Relaxed structures: ZnF2

One point defect at a time was put into ZnF2: F vacancy; Zn vacancy. The perfect cell has 24 atoms. Its lattice was held, and the atoms relaxed.

ZnF2 (Pbcn), relaxed in r2SCAN:
{"group": "Pbcn", "cell": {"a": 4.673, "b": 5.66, "c": 5.139}, "sites": [["F", "8d", 0.2315, 0.1121, 0.9196], ["Zn", "4c", 0, 0.1618, 0.25]]}

A neutral F vacancy in ZnF2 (Pbcn), 24-atom cell, spin-polarized, relaxed in r2SCAN:
23
Lattice="-4.6735 0 -5.1388 4.6735 0 -5.1388 4.6735 -5.66 0" pbc="T T T"
Zn -0.147 -1.069 -9.066
Zn 2.331 -3.713 -8.975
F 5.723 -5.065 -8.16
F 1.258 -2.182 -8.1
F 3.445 -3.435 -7.275
F -1.096 -0.645 -7.299
Zn 4.698 -4.77 -6.467
Zn 2.389 -1.901 -6.376
F 5.912 -3.45 -5.555
F 1.304 -3.45 -5.537
F -3.612 -0.642 -5.545
F 1.098 -0.632 -5.545
F 3.62 -4.977 -4.734
F 8.245 -5.002 -4.725
F -1.245 -2.178 -4.724
Zn 0.009 -0.893 -3.853
Zn 2.315 -3.794 -3.828
F 5.764 -5.011 -2.963
F 1.296 -2.186 -3.02
F 3.42 -3.469 -2.162
F -1.074 -0.619 -2.163
Zn 4.685 -4.732 -1.259
Zn 2.329 -1.911 -1.276

A neutral F vacancy in ZnF2 (Pbcn), 24-atom cell, spin-polarized, relaxed in PBEsol:
23
Lattice="-4.6775 0 -5.1493 4.6775 0 -5.1493 4.6775 -5.6776 0" pbc="T T T"
Zn 2.335 -3.75 -9.008
Zn -0.05 -0.952 -9.027
F 5.743 -5.067 -8.142
F 1.233 -2.211 -8.142
F 3.438 -3.448 -7.298
F -1.092 -0.638 -7.309
Zn 4.681 -4.766 -6.445
Zn 2.332 -1.915 -6.443
F 1.295 -3.469 -5.552
F 5.91 -3.453 -5.562
F -3.619 -0.655 -5.557
F 1.096 -0.632 -5.555
F 8.249 -5.059 -4.742
F 3.612 -4.999 -4.727
F -1.248 -2.2 -4.731
Zn 0.006 -0.908 -3.859
Zn 2.317 -3.791 -3.839
F 5.771 -5.039 -2.975
F 1.322 -2.182 -3.038
F 3.433 -3.473 -2.174
F -1.077 -0.642 -2.161
Zn 4.684 -4.758 -1.281
Zn 2.34 -1.924 -1.28

A neutral Zn vacancy in ZnF2 (Pbcn), 24-atom cell, spin-polarized, relaxed in r2SCAN:
23
Lattice="-4.6735 0 -5.1388 4.6735 0 -5.1388 4.6735 -5.66 0" pbc="T T T"
Zn 2.297 -3.641 -9.108
Zn 0 -0.848 -8.993
F 5.806 -4.974 -8.109
F 1.249 -2.166 -8.143
F -0.962 -0.53 -7.376
F 3.356 -3.514 -7.292
Zn 4.628 -4.79 -6.428
Zn 2.337 -1.954 -6.423
F 1.318 -3.514 -5.555
F 1.061 -0.673 -5.602
F 5.778 -3.607 -5.512
F -3.712 -0.53 -5.471
F 3.575 -5.039 -4.658
F 8.215 -4.974 -4.738
F 3.424 -2.166 -4.704
F -1.195 -2.213 -4.558
Zn 0 -0.906 -3.854
Zn 2.376 -3.641 -3.739
F 1.195 -2.213 -3.15
F 5.772 -5.039 -3.05
F 3.569 -3.607 -2.196
F -1.061 -0.673 -2.106
Zn 4.719 -4.79 -1.28

A neutral Zn vacancy in ZnF2 (Pbcn), 24-atom cell, spin-polarized, relaxed in PBEsol:
23
Lattice="-4.6775 0 -5.1493 4.6775 0 -5.1493 4.6775 -5.6776 0" pbc="T T T"
Zn 2.295 -3.651 -9.12
Zn 0 -0.838 -9.011
F 1.248 -2.171 -8.159
F 5.815 -4.984 -8.125
F -0.956 -0.528 -7.391
F 3.354 -3.523 -7.308
Zn 4.638 -4.804 -6.437
Zn 2.339 -1.965 -6.437
F 1.323 -3.523 -5.565
F 1.065 -0.684 -5.607
F 5.786 -3.618 -5.52
F -3.721 -0.528 -5.482
F 3.579 -5.056 -4.671
F 8.218 -4.984 -4.748
F 3.43 -2.171 -4.714
F -1.205 -2.222 -4.574
Zn 0 -0.92 -3.862
Zn 2.382 -3.651 -3.753
F 1.205 -2.222 -3.15
F 5.776 -5.056 -3.053
F 3.569 -3.618 -2.204
F -1.065 -0.684 -2.117
Zn 4.717 -4.804 -1.287
